Relaxed structures: ZrCo

One point defect at a time was put into ZrCo: Co vacancy; Zr-on-Co antisite. The perfect cell has 32 atoms. Its lattice was held, and the atoms relaxed.

A neutral Co vacancy in ZrCo (Pm-3m), 32-atom cell, spin-polarized, not the ground state, relaxed in r2SCAN (VASP):
{"group": "Fm-3m", "cell": {"a": 12.828}, "sites": [["Co", "4b", 0, 0, 0.5], ["Co", "8c", 0.25, 0.25, 0.25], ["Co", "24d", 0, 0.25, 0.25], ["Co", "24e", 0, 0, 0.2523], ["Zr", "32f", 0.1227, 0.1227, 0.1227], ["Zr", "32f", 0.1256, 0.1256, 0.3744]]}

A neutral Co vacancy in ZrCo (Pm-3m), 32-atom cell, spin-polarized, not the ground state, relaxed in PBEsol (VASP):
{"group": "Fm-3m", "cell": {"a": 12.556}, "sites": [["Co", "4b", 0, 0, 0.5], ["Co", "8c", 0.25, 0.25, 0.25], ["Co", "24d", 0, 0.25, 0.25], ["Co", "24e", 0, 0, 0.2531], ["Zr", "32f", 0.1229, 0.1229, 0.1229], ["Zr", "32f", 0.1259, 0.1259, 0.3741]]}

A neutral Zr-on-Co antisite in ZrCo (Pm-3m), 32-atom cell, spin-polarized, not the ground state, relaxed in r2SCAN (VASP):
{"group": "Fm-3m", "cell": {"a": 12.828}, "sites": [["Co", "4b", 0, 0, 0.5], ["Co", "8c", 0.25, 0.25, 0.25], ["Co", "24d", 0, 0.25, 0.25], ["Co", "24e", 0, 0, 0.2502], ["Zr", "4a", 0, 0, 0], ["Zr", "32f", 0.1239, 0.1239, 0.3761], ["Zr", "32f", 0.1287, 0.1287, 0.1287]]}

A neutral Zr-on-Co antisite in ZrCo (Pm-3m), 32-atom cell, spin-polarized, not the ground state, relaxed in PBEsol (VASP):
{"group": "Fm-3m", "cell": {"a": 12.556}, "sites": [["Co", "4b", 0, 0, 0.5], ["Co", "8c", 0.25, 0.25, 0.25], ["Co", "24d", 0, 0.25, 0.25], ["Co", "24e", 0, 0, 0.2533], ["Zr", "4a", 0, 0, 0], ["Zr", "32f", 0.124, 0.124, 0.376], ["Zr", "32f", 0.1291, 0.1291, 0.1291]]}
